Relaxed structures: NaSbSSe

Films of NaSbSSe with (11-20) faces were cut to different thicknesses. Each has the bulk's composition, and bare surfaces. The in-plane lattice was held at the bulk's, and all atoms relaxed.

The (11-20) surface of NaSbSSe (R3m), 4.1 Å film, relaxed in PBE (VASP):
8
Lattice="7.3249 -0.0018 0 -2.2544 6.6704 0 0 0 15.0333" pbc="T T F"
Se 1.426 1.78 6.584
Na 6.132 3.391 6.669
Sb 1.453 6.624 6.691
S 3.665 4.876 6.837
S 4.792 1.541 8.196
Sb 2.58 3.289 8.343
Na 7.259 0.056 8.364
Se 0.299 5.115 8.449

The (11-20) surface of NaSbSSe (R3m), 6.1 Å film, relaxed in PBE (VASP):
12
Lattice="7.3249 -0.0018 0 -2.2544 6.6704 0 0 0 17.0665" pbc="T T F"
Se 1.164 1.885 6.486
S 3.817 5.183 6.507
Na 6.006 3.32 6.578
Sb 1.842 6.442 6.582
Na 0.012 0.132 8.533
S 4.706 1.378 8.533
Sb 2.229 3.051 8.533
Se 0.354 5.127 8.533
Na 6.006 3.32 10.489
Sb 1.842 6.442 10.485
Se 1.164 1.885 10.581
S 3.817 5.183 10.56

The (11-20) surface of NaSbSSe (R3m), 8.1 Å film, relaxed in PBE (VASP):
16
Lattice="7.3249 -0.0018 0 -2.2544 6.6704 0 0 0 19.0998" pbc="T T F"
Na 6.097 3.353 6.348
Se 1.435 1.759 6.364
Sb 1.478 6.641 6.518
S 3.675 4.936 6.583
S 4.82 1.561 8.041
Sb 2.583 3.321 8.12
Na 7.278 0.061 8.244
Se 0.24 5.041 8.19
Se 1.367 1.705 10.909
Na 6.151 3.396 10.856
Sb 1.456 6.657 10.98
S 3.693 4.896 11.058
S 4.802 1.601 12.517
Sb 2.605 3.306 12.582
Se 0.308 5.094 12.736
Na 7.224 0.018 12.751

The (11-20) surface of NaSbSSe (R3m), 10.2 Å film, relaxed in PBE (VASP):
20
Lattice="7.3249 -0.0018 0 -2.2544 6.6704 0 0 0 21.133" pbc="T T F"
Se 1.247 1.845 6.468
Na 6.102 3.381 6.499
S 3.68 5.044 6.559
Sb 1.729 6.488 6.592
S 4.779 1.553 8.199
Sb 2.425 3.156 8.332
Na 7.275 0.06 8.423
Se 0.334 5.118 8.537
Se 1.255 1.8 10.567
Na 5.995 3.229 10.567
S 3.78 5.199 10.567
Sb 1.722 6.504 10.567
Se 0.334 5.118 12.596
Na 7.275 0.06 12.71
Sb 2.425 3.156 12.801
S 4.779 1.553 12.934
Sb 1.729 6.488 14.541
Na 6.102 3.381 14.634
S 3.68 5.044 14.574
Se 1.247 1.845 14.665
